Relaxed structures: TiAg2Al9

The amount of Ga in TiAg2Al9 was varied, by putting it in place of one Al atom (site 4 of 4) in cells of 48, 24 and 12 atoms. In each cell the atoms and the lattice relaxed.

TiAg2Al9 (P4/mmm), relaxed in r2SCAN+D3(BJ)-ATM (our DFT code):
{"group": "P4/mmm", "cell": {"a": 3.946, "c": 12.32}, "sites": [["Ag", "2g", 0, 0, 0.1695], ["Al", "1d", 0.5, 0.5, 0.5], ["Al", "2f", 0, 0.5, 0], ["Al", "2h", 0.5, 0.5, 0.1668], ["Al", "4i", 0, 0.5, 0.336], ["Ti", "1b", 0, 0, 0.5]]}

TiAg2Al9 (P4/mmm), relaxed in OFR2 (VASP):
{"group": "P4/mmm", "cell": {"a": 3.949, "c": 12.324}, "sites": [["Ag", "2g", 0, 0, 0.1699], ["Al", "1d", 0.5, 0.5, 0.5], ["Al", "2f", 0, 0.5, 0], ["Al", "2h", 0.5, 0.5, 0.1667], ["Al", "4i", 0, 0.5, 0.336], ["Ti", "1b", 0, 0, 0.5]]}

Ga substituting for Al (site 4 of 4) in TiAg2Al9 (P4/mmm), 2.78% Ga, relaxed in r2SCAN (our DFT code):
{"group": "Immm", "cell": {"a": 7.931, "b": 7.937, "c": 24.731}, "sites": [["Ag", "8l", 0, 0.2459, 0.0875], ["Ag", "8l", 0, 0.249, 0.416], ["Al", "2a", 0, 0, 0], ["Al", "2b", 0, 0.5, 0.5], ["Al", "2c", 0, 0, 0.5], ["Al", "4i", 0, 0, 0.1685], ["Al", "4i", 0, 0, 0.3319], ["Al", "4j", 0, 0.5, 0.1679], ["Al", "4j", 0, 0.5, 0.3319], ["Al", "8m", 0.2486, 0.5, 0.4168], ["Al", "8m", 0.2496, 0.5, 0.0837], ["Al", "8m", 0.2498, 0.5, 0.2499], ["Al", "8n", 0.2474, 0.2502, 0], ["Al", "16o", 0.2484, 0.25, 0.3317], ["Ga", "2d", 0, 0.5, 0], ["Ti", "8l", 0, 0.25, 0.2498]]}

Ga substituting for Al (site 4 of 4) in TiAg2Al9 (P4/mmm), 2.78% Ga, relaxed in PBEsol (our DFT code):
{"group": "Immm", "cell": {"a": 7.913, "b": 7.921, "c": 24.733}, "sites": [["Ag", "8l", 0, 0.2513, 0.4156], ["Ag", "8l", 0, 0.2538, 0.0879], ["Al", "2b", 0, 0.5, 0.5], ["Al", "2c", 0, 0, 0.5], ["Al", "2d", 0, 0.5, 0], ["Al", "4i", 0, 0, 0.1681], ["Al", "4i", 0, 0, 0.3319], ["Al", "4j", 0, 0.5, 0.1686], ["Al", "4j", 0, 0.5, 0.3319], ["Al", "8m", 0.2485, 0, 0.4168], ["Al", "8m", 0.2492, 0, 0.0836], ["Al", "8m", 0.2498, 0, 0.2499], ["Al", "8n", 0.2472, 0.2497, 0], ["Al", "16o", 0.2484, 0.25, 0.3317], ["Ga", "2a", 0, 0, 0], ["Ti", "8l", 0, 0.25, 0.2498]]}

Ga substituting for Al (site 4 of 4) in TiAg2Al9 (P4/mmm), 2.78% Ga, relaxed in HSE06 (our DFT code):
{"group": "Immm", "cell": {"a": 7.962, "b": 7.969, "c": 24.879}, "sites": [["Ag", "8l", 0, 0.2467, 0.0885], ["Ag", "8l", 0, 0.2491, 0.4155], ["Al", "2a", 0, 0, 0], ["Al", "2b", 0, 0.5, 0.5], ["Al", "2c", 0, 0, 0.5], ["Al", "4i", 0, 0, 0.1692], ["Al", "4i", 0, 0, 0.3312], ["Al", "4j", 0, 0.5, 0.1686], ["Al", "4j", 0, 0.5, 0.3313], ["Al", "8m", 0.2488, 0.5, 0.4166], ["Al", "8m", 0.2498, 0.5, 0.2499], ["Al", "8m", 0.2498, 0, 0.416], ["Al", "8n", 0.2473, 0.2502, 0], ["Al", "16o", 0.2481, 0.25, 0.3311], ["Ga", "2d", 0, 0.5, 0], ["Ti", "8l", 0, 0.2501, 0.2497]]}

Ga substituting for Al (site 4 of 4) in TiAg2Al9 (P4/mmm), 5.56% Ga, relaxed in r2SCAN (our DFT code):
{"group": "Fmmm", "cell": {"a": 7.916, "b": 7.939, "c": 24.781}, "sites": [["Ag", "16m", 0, 0.2454, 0.4132], ["Al", "4b", 0, 0, 0.5], ["Al", "8d", 0.25, 0, 0.25], ["Al", "8e", 0.25, 0.25, 0], ["Al", "8i", 0, 0, 0.1678], ["Al", "8i", 0, 0, 0.3316], ["Al", "16j", 0.25, 0.25, 0.1683], ["Al", "16n", 0.2485, 0, 0.0832], ["Ga", "4a", 0, 0, 0], ["Ti", "8c", 0, 0.25, 0.25]]}

Ga substituting for Al (site 4 of 4) in TiAg2Al9 (P4/mmm), 5.56% Ga, relaxed in PBEsol (our DFT code):
{"group": "Fmmm", "cell": {"a": 7.897, "b": 7.922, "c": 24.785}, "sites": [["Ag", "16m", 0, 0.2454, 0.4129], ["Al", "4b", 0, 0, 0.5], ["Al", "8d", 0.25, 0, 0.25], ["Al", "8e", 0.25, 0.25, 0], ["Al", "8i", 0, 0, 0.1679], ["Al", "8i", 0, 0, 0.3316], ["Al", "16j", 0.25, 0.25, 0.1683], ["Al", "16n", 0.2479, 0, 0.0831], ["Ga", "4a", 0, 0, 0], ["Ti", "8c", 0, 0.25, 0.25]]}

Ga substituting for Al (site 4 of 4) in TiAg2Al9 (P4/mmm), 5.56% Ga, relaxed in HSE06 (our DFT code):
{"group": "Fmmm", "cell": {"a": 7.949, "b": 7.97, "c": 24.927}, "sites": [["Ag", "16m", 0, 0.2467, 0.4126], ["Al", "4b", 0, 0, 0.5], ["Al", "8d", 0.25, 0, 0.25], ["Al", "8e", 0.25, 0.25, 0], ["Al", "8i", 0, 0, 0.1684], ["Al", "8i", 0, 0, 0.3309], ["Al", "16j", 0.25, 0.25, 0.1689], ["Al", "16n", 0.2496, 0, 0.0834], ["Ga", "4a", 0, 0, 0], ["Ti", "8c", 0, 0.25, 0.25]]}

Ga substituting for Al (site 4 of 4) in TiAg2Al9 (P4/mmm), 11.1% Ga, relaxed in r2SCAN (our DFT code):
12
Lattice="3.9495 0 0 0 3.9656 0 0 0 12.4585" pbc="T T T"
Al 1.975 0 0
Ga 0 1.983 0
Al 1.975 1.983 2.093
Ag 0 0 2.206
Al 1.975 0 4.204
Al 0 1.983 4.197
Ti 0 0 6.229
Al 1.975 1.983 6.229
Al 1.975 0 8.254
Al 0 1.983 8.262
Ag 0 0 10.253
Al 1.975 1.983 10.365

Ga substituting for Al (site 4 of 4) in TiAg2Al9 (P4/mmm), 11.1% Ga, relaxed in PBEsol (our DFT code):
12
Lattice="3.9383 0 0 0 3.9594 0 0 0 12.4541" pbc="T T T"
Al 1.969 0 0
Ga 0 1.98 0
Al 1.969 1.98 2.089
Ag 0 0 2.213
Al 1.969 0 4.204
Al 0 1.98 4.198
Ti 0 0 6.227
Al 1.969 1.98 6.227
Al 1.969 0 8.25
Al 0 1.98 8.256
Ag 0 0 10.242
Al 1.969 1.98 10.365

Ga substituting for Al (site 4 of 4) in TiAg2Al9 (P4/mmm), 11.1% Ga, relaxed in r2SCAN+D3(BJ)-ATM (our DFT code):
12
Lattice="3.9323 0 0 0 3.9476 0 0 0 12.4005" pbc="T T T"
Al 1.966 0 0
Ga 0 1.974 0
Al 1.966 1.974 2.081
Ag 0 0 2.189
Al 1.966 0 4.183
Al 0 1.974 4.175
Ti 0 0 6.2
Al 1.966 1.974 6.2
Al 1.966 0 8.218
Al 0 1.974 8.225
Ag 0 0 10.212
Al 1.966 1.974 10.319

Ga substituting for Al (site 4 of 4) in TiAg2Al9 (P4/mmm), 11.1% Ga, relaxed in OFR2 (VASP):
12
Lattice="3.9334 0 0 0 3.9494 0 0 0 12.404" pbc="T T T"
Al 1.967 0 0
Ga 0 1.975 0
Al 1.967 1.975 2.081
Ag 0 0 2.193
Al 1.967 0 4.18
Al 0 1.975 4.173
Ti 0 0 6.202
Al 1.967 1.975 6.202
Al 1.967 0 8.224
Al 0 1.975 8.231
Ag 0 0 10.211
Al 1.967 1.975 10.323

Ga substituting for Al (site 4 of 4) in TiAg2Al9 (P4/mmm), 11.1% Ga, relaxed in HSE06 (our DFT code):
12
Lattice="3.9688 0 0 0 3.9777 0 0 0 12.5388" pbc="T T T"
Al 1.984 0 0
Ga 0 1.989 0
Al 1.984 1.989 2.12
Ag 0 0 2.23
Al 1.984 0 4.247
Al 0 1.989 4.24
Ti 0 0 6.269
Al 1.984 1.989 6.269
Al 1.984 0 8.292
Al 0 1.989 8.299
Ag 0 0 10.309
Al 1.984 1.989 10.419
